Relaxed structures: SnGe2O6

Biaxial strain was applied to SnGe2O6 in the (001) plane. Positive strain is tensile. Indices refer to the conventional cell of the ordered crystal (C2). The atoms and the rest of the lattice relaxed, so that the only stress is the imposed one.

SnGe2O6 (C2), -2.4% biaxial strain in the (001) plane, relaxed in r2SCAN (VASP):
{"group": "C2", "cell": {"a": 8.928, "b": 4.821, "c": 5.932, "beta": 90.13}, "sites": [["Ge", "4c", 0.222, 0.2223, 0.1581], ["O", "4c", 0.0445, 0.3306, 0.2391], ["O", "4c", 0.1596, 0.7995, 0.614], ["O", "4c", 0.212, 0.8665, 0.0962], ["Sn", "2b", 0, 0.5622, 0.5]]}

SnGe2O6 (C2), -2.4% biaxial strain in the (001) plane, relaxed in PBE (VASP):
{"group": "C2", "cell": {"a": 9.139, "b": 4.93, "c": 6.031, "beta": 90.33}, "sites": [["Ge", "4c", 0.2254, 0.2251, 0.1589], ["O", "4c", 0.05, 0.3296, 0.2414], ["O", "4c", 0.1557, 0.7932, 0.615], ["O", "4c", 0.2142, 0.8748, 0.0932], ["Sn", "2b", 0, 0.5546, 0.5]]}

SnGe2O6 (C2), -2.4% biaxial strain in the (001) plane, relaxed in TPSS (VASP):
{"group": "C2", "cell": {"a": 9.156, "b": 4.935, "c": 6.047, "beta": 90.4}, "sites": [["Ge", "4c", 0.2248, 0.2254, 0.1601], ["O", "4c", 0.0479, 0.3321, 0.2419], ["O", "4c", 0.1563, 0.7935, 0.6105], ["O", "4c", 0.2129, 0.8711, 0.0952], ["Sn", "2b", 0, 0.5558, 0.5]]}

SnGe2O6 (C2), -1.2% biaxial strain in the (001) plane, relaxed in r2SCAN (VASP) (doubtful):
{"group": "C2", "cell": {"a": 9.037, "b": 4.88, "c": 5.893, "beta": 90.01}, "sites": [["Ge", "4c", 0.2234, 0.778, 0.8415], ["O", "4c", 0.0483, 0.6693, 0.7595], ["O", "4c", 0.1575, 0.2039, 0.385], ["O", "4c", 0.2136, 0.1297, 0.9033], ["Sn", "2b", 0, 0.4382, 0.5]]}

SnGe2O6 (C2), -1.2% biaxial strain in the (001) plane, relaxed in PBE (VASP):
{"group": "C2", "cell": {"a": 9.251, "b": 4.991, "c": 5.991, "beta": 90.32}, "sites": [["Ge", "4c", 0.2264, 0.2253, 0.1593], ["O", "4c", 0.0533, 0.3292, 0.2429], ["O", "4c", 0.1537, 0.7895, 0.6156], ["O", "4c", 0.2155, 0.8792, 0.093], ["Sn", "2b", 0, 0.5535, 0.5]]}

SnGe2O6 (C2), -1.2% biaxial strain in the (001) plane, relaxed in TPSS (VASP):
{"group": "C2", "cell": {"a": 9.269, "b": 4.996, "c": 6.013, "beta": 90.31}, "sites": [["Ge", "4c", 0.2261, 0.2255, 0.1604], ["O", "4c", 0.0516, 0.3318, 0.2437], ["O", "4c", 0.154, 0.7899, 0.6119], ["O", "4c", 0.2144, 0.8753, 0.0953], ["Sn", "2b", 0, 0.5549, 0.5]]}

SnGe2O6 (C2), +1.2% biaxial strain in the (001) plane, relaxed in r2SCAN (VASP):
{"group": "C2", "cell": {"a": 9.257, "b": 4.999, "c": 5.823, "beta": 90.1}, "sites": [["Ge", "4c", 0.2258, 0.7776, 0.8407], ["O", "4c", 0.0554, 0.6695, 0.7562], ["O", "4c", 0.1533, 0.2115, 0.3834], ["O", "4c", 0.2163, 0.1211, 0.9036], ["Sn", "2b", 0, 0.4407, 0.5]]}

SnGe2O6 (C2), +1.2% biaxial strain in the (001) plane, relaxed in PBE (VASP):
{"group": "C2", "cell": {"a": 9.476, "b": 5.112, "c": 5.914, "beta": 90.37}, "sites": [["Ge", "4c", 0.2285, 0.2263, 0.1599], ["O", "4c", 0.0599, 0.3281, 0.2463], ["O", "4c", 0.15, 0.7818, 0.6166], ["O", "4c", 0.2177, 0.8884, 0.0918], ["Sn", "2b", 0, 0.5507, 0.5]]}

SnGe2O6 (C2), +1.2% biaxial strain in the (001) plane, relaxed in TPSS (VASP):
{"group": "C2", "cell": {"a": 9.494, "b": 5.117, "c": 5.947, "beta": 90.21}, "sites": [["Ge", "4c", 0.2286, 0.2263, 0.1608], ["O", "4c", 0.0588, 0.331, 0.2476], ["O", "4c", 0.1495, 0.7821, 0.6145], ["O", "4c", 0.2165, 0.8845, 0.0943], ["Sn", "2b", 0, 0.5521, 0.5]]}

SnGe2O6 (C2), +2.4% biaxial strain in the (001) plane, relaxed in r2SCAN (VASP):
{"group": "C2", "cell": {"a": 9.367, "b": 5.058, "c": 5.791, "beta": 90.11}, "sites": [["Ge", "4c", 0.2272, 0.777, 0.8406], ["O", "4c", 0.0591, 0.6697, 0.7544], ["O", "4c", 0.151, 0.2155, 0.3822], ["O", "4c", 0.2174, 0.1165, 0.904], ["Sn", "2b", 0, 0.4426, 0.5]]}

SnGe2O6 (C2), +2.4% biaxial strain in the (001) plane, relaxed in PBE (VASP):
{"group": "C2", "cell": {"a": 9.588, "b": 5.172, "c": 5.876, "beta": 90.36}, "sites": [["Ge", "4c", 0.2297, 0.227, 0.1602], ["O", "4c", 0.0632, 0.3272, 0.2485], ["O", "4c", 0.1478, 0.7783, 0.6177], ["O", "4c", 0.2187, 0.893, 0.0911], ["Sn", "2b", 0, 0.5491, 0.5]]}

SnGe2O6 (C2), +2.4% biaxial strain in the (001) plane, relaxed in TPSS (VASP):
{"group": "C2", "cell": {"a": 9.606, "b": 5.178, "c": 5.914, "beta": 90.02}, "sites": [["Ge", "4c", 0.2303, 0.2264, 0.1609], ["O", "4c", 0.0628, 0.3309, 0.25], ["O", "4c", 0.1465, 0.7789, 0.6173], ["O", "4c", 0.2174, 0.8885, 0.0945], ["Sn", "2b", 0, 0.5508, 0.5]]}

SnGe2O6 (C2), +2.4% biaxial strain in the (001) plane, other dimensions held, relaxed in r2SCAN (VASP):
{"group": "C2", "cell": {"a": 9.367, "b": 5.058, "c": 5.856, "beta": 90.01}, "sites": [["Ge", "4c", 0.2278, 0.7757, 0.8406], ["O", "4c", 0.0598, 0.6697, 0.7529], ["O", "4c", 0.1507, 0.218, 0.3813], ["O", "4c", 0.2176, 0.1142, 0.9071], ["Sn", "2b", 0, 0.4451, 0.5]]}

SnGe2O6 (C2), +2.4% biaxial strain in the (001) plane, other dimensions held, relaxed in PBE (VASP):
{"group": "C2", "cell": {"a": 9.588, "b": 5.172, "c": 5.953, "beta": 90.26}, "sites": [["Ge", "4c", 0.2308, 0.228, 0.16], ["O", "4c", 0.0647, 0.3277, 0.2506], ["O", "4c", 0.1467, 0.7759, 0.6204], ["O", "4c", 0.2185, 0.895, 0.0883], ["Sn", "2b", 0, 0.5468, 0.5]]}

SnGe2O6 (C2), +2.4% biaxial strain in the (001) plane, other dimensions held, relaxed in TPSS (VASP):
{"group": "C2", "cell": {"a": 9.606, "b": 5.178, "c": 5.98, "beta": 90.17}, "sites": [["Ge", "4c", 0.2309, 0.2277, 0.1608], ["O", "4c", 0.0637, 0.3309, 0.2515], ["O", "4c", 0.146, 0.7765, 0.6184], ["O", "4c", 0.2175, 0.8908, 0.0914], ["Sn", "2b", 0, 0.5481, 0.5]]}
